Relaxed structures: Mg2La3In

In Mg2La3In, one In atom in 4 was replaced by Ge or Hg. All runs used one cell of 24 atoms, in which the atoms and the lattice relaxed.

Mg2La3In (C2/m), relaxed in r2SCAN:
{"group": "C2/m", "cell": {"a": 5.591, "b": 16.83, "c": 3.998, "beta": 90.02}, "sites": [["In", "2d", 0, 0.5, 0.5], ["La", "2a", 0, 0, 0], ["La", "4g", 0, 0.3361, 0], ["Mg", "4h", 0, 0.1718, 0.5]]}

Mg2La3In (started in C2/m), relaxed in PBEsol:
{"group": "Cmmm", "cell": {"a": 5.502, "b": 16.517, "c": 3.917}, "sites": [["In", "2c", 0, 0.5, 0.5], ["La", "2a", 0, 0, 0], ["La", "4i", 0, 0.3355, 0], ["Mg", "4j", 0, 0.1702, 0.5]]}

Mg2La3In (C2/m), relaxed in r2SCAN+SOC:
{"group": "C2/m", "cell": {"a": 5.59, "b": 16.83, "c": 3.999, "beta": 90.01}, "sites": [["In", "2d", 0, 0.5, 0.5], ["La", "2a", 0, 0, 0], ["La", "4g", 0, 0.3362, 0], ["Mg", "4h", 0, 0.1719, 0.5]]}

Mg2La3In (C2/m), relaxed in HSE06:
{"group": "C2/m", "cell": {"a": 5.589, "b": 16.847, "c": 3.989, "beta": 90.02}, "sites": [["In", "2d", 0, 0.5, 0.5], ["La", "2a", 0, 0, 0], ["La", "4g", 0, 0.3351, 0], ["Mg", "4h", 0, 0.1713, 0.5]]}

Ge substituting for In in Mg2La3In (C2/m), 1 in 4, relaxed in r2SCAN:
{"group": "C2/m", "cell": {"a": 9.717, "b": 16.736, "c": 9.719, "beta": 110.55}, "sites": [["Ge", "2a", 0, 0, 0], ["In", "2d", 0, 0.5, 0.5], ["In", "4i", 0.2429, 0.5, 0.2678], ["La", "4i", 0.1178, 0, 0.3545], ["La", "4i", 0.1409, 0.5, 0.8866], ["La", "8j", 0.1219, 0.1557, 0.8793], ["La", "8j", 0.1232, 0.3349, 0.3759], ["Mg", "4g", 0, 0.3249, 0], ["Mg", "4h", 0, 0.1692, 0.5], ["Mg", "8j", 0.2455, 0.3229, 0.7497]]}

Ge substituting for In in Mg2La3In (C2/m), 1 in 4, relaxed in PBEsol:
{"group": "C2/m", "cell": {"a": 9.546, "b": 16.408, "c": 9.549, "beta": 110.36}, "sites": [["Ge", "2a", 0, 0, 0], ["In", "2d", 0, 0.5, 0.5], ["In", "4i", 0.2425, 0.5, 0.2672], ["La", "4i", 0.1182, 0, 0.355], ["La", "4i", 0.1405, 0.5, 0.8862], ["La", "8j", 0.122, 0.1562, 0.8788], ["La", "8j", 0.1231, 0.3341, 0.3763], ["Mg", "4g", 0, 0.3267, 0], ["Mg", "4h", 0, 0.167, 0.5], ["Mg", "8j", 0.2459, 0.3249, 0.7502]]}

Ge substituting for In in Mg2La3In (C2/m), 1 in 4, relaxed in r2SCAN+SOC:
{"group": "C2/m", "cell": {"a": 9.717, "b": 16.736, "c": 9.718, "beta": 110.56}, "sites": [["Ge", "2a", 0, 0, 0], ["In", "2d", 0, 0.5, 0.5], ["In", "4i", 0.243, 0.5, 0.2677], ["La", "4i", 0.1178, 0, 0.3546], ["La", "4i", 0.1407, 0.5, 0.8865], ["La", "8j", 0.1219, 0.1556, 0.8792], ["La", "8j", 0.1232, 0.335, 0.3759], ["Mg", "4g", 0, 0.3248, 0], ["Mg", "4h", 0, 0.1693, 0.5], ["Mg", "8j", 0.2456, 0.3227, 0.7498]]}

Ge substituting for In in Mg2La3In (C2/m), 1 in 4, relaxed in HSE06:
{"group": "C2/m", "cell": {"a": 9.7, "b": 16.756, "c": 9.696, "beta": 110.36}, "sites": [["Ge", "2a", 0, 0, 0], ["In", "2d", 0, 0.5, 0.5], ["In", "4i", 0.2424, 0.5, 0.266], ["La", "4i", 0.1178, 0, 0.3563], ["La", "4i", 0.1404, 0.5, 0.8853], ["La", "8j", 0.122, 0.1579, 0.8796], ["La", "8j", 0.1236, 0.3343, 0.375], ["Mg", "4g", 0, 0.3263, 0], ["Mg", "4h", 0, 0.1696, 0.5], ["Mg", "8j", 0.2453, 0.324, 0.7484]]}

Hg substituting for In in Mg2La3In (C2/m), 1 in 4, relaxed in r2SCAN:
{"group": "C2/m", "cell": {"a": 9.737, "b": 16.816, "c": 9.733, "beta": 110.05}, "sites": [["Hg", "2a", 0, 0, 0], ["In", "2d", 0, 0.5, 0.5], ["In", "4i", 0.2486, 0.5, 0.2539], ["La", "4i", 0.1236, 0, 0.3712], ["La", "4i", 0.1272, 0.5, 0.8778], ["La", "8j", 0.1245, 0.162, 0.8756], ["La", "8j", 0.1248, 0.3358, 0.3751], ["Mg", "4g", 0, 0.3272, 0], ["Mg", "4h", 0, 0.1713, 0.5], ["Mg", "8j", 0.248, 0.3263, 0.7493]]}

Hg substituting for In in Mg2La3In (C2/m), 1 in 4, relaxed in PBEsol:
{"group": "C2/m", "cell": {"a": 9.558, "b": 16.507, "c": 9.559, "beta": 109.9}, "sites": [["Hg", "2a", 0, 0, 0], ["In", "2d", 0, 0.5, 0.5], ["In", "4i", 0.2478, 0.5, 0.254], ["La", "4i", 0.1235, 0, 0.371], ["La", "4i", 0.1276, 0.5, 0.8777], ["La", "8j", 0.1246, 0.163, 0.8754], ["La", "8j", 0.1248, 0.335, 0.3753], ["Mg", "4g", 0, 0.329, 0], ["Mg", "4h", 0, 0.1697, 0.5], ["Mg", "8j", 0.248, 0.328, 0.7491]]}

Hg substituting for In in Mg2La3In (C2/m), 1 in 4, relaxed in r2SCAN+SOC:
{"group": "C2/m", "cell": {"a": 9.734, "b": 16.812, "c": 9.731, "beta": 110.07}, "sites": [["Hg", "2a", 0, 0, 0], ["In", "2d", 0, 0.5, 0.5], ["In", "4i", 0.248, 0.5, 0.255], ["La", "4i", 0.1232, 0, 0.37], ["La", "4i", 0.1282, 0.5, 0.8785], ["La", "8j", 0.1244, 0.1614, 0.8759], ["La", "8j", 0.1247, 0.3357, 0.3753], ["Mg", "4g", 0, 0.327, 0], ["Mg", "4h", 0, 0.1711, 0.5], ["Mg", "8j", 0.2477, 0.3259, 0.7493]]}

Hg substituting for In in Mg2La3In (C2/m), 1 in 4, relaxed in HSE06:
{"group": "C2/m", "cell": {"a": 9.733, "b": 16.825, "c": 9.73, "beta": 110.07}, "sites": [["Hg", "2a", 0, 0, 0], ["In", "2d", 0, 0.5, 0.5], ["In", "4i", 0.2488, 0.5, 0.2528], ["La", "4i", 0.1236, 0, 0.3725], ["La", "4i", 0.1262, 0.5, 0.8774], ["La", "8j", 0.1249, 0.3349, 0.3751], ["La", "8j", 0.125, 0.1636, 0.8752], ["Mg", "4g", 0, 0.3278, 0], ["Mg", "4h", 0, 0.1711, 0.5], ["Mg", "8j", 0.2483, 0.327, 0.749]]}
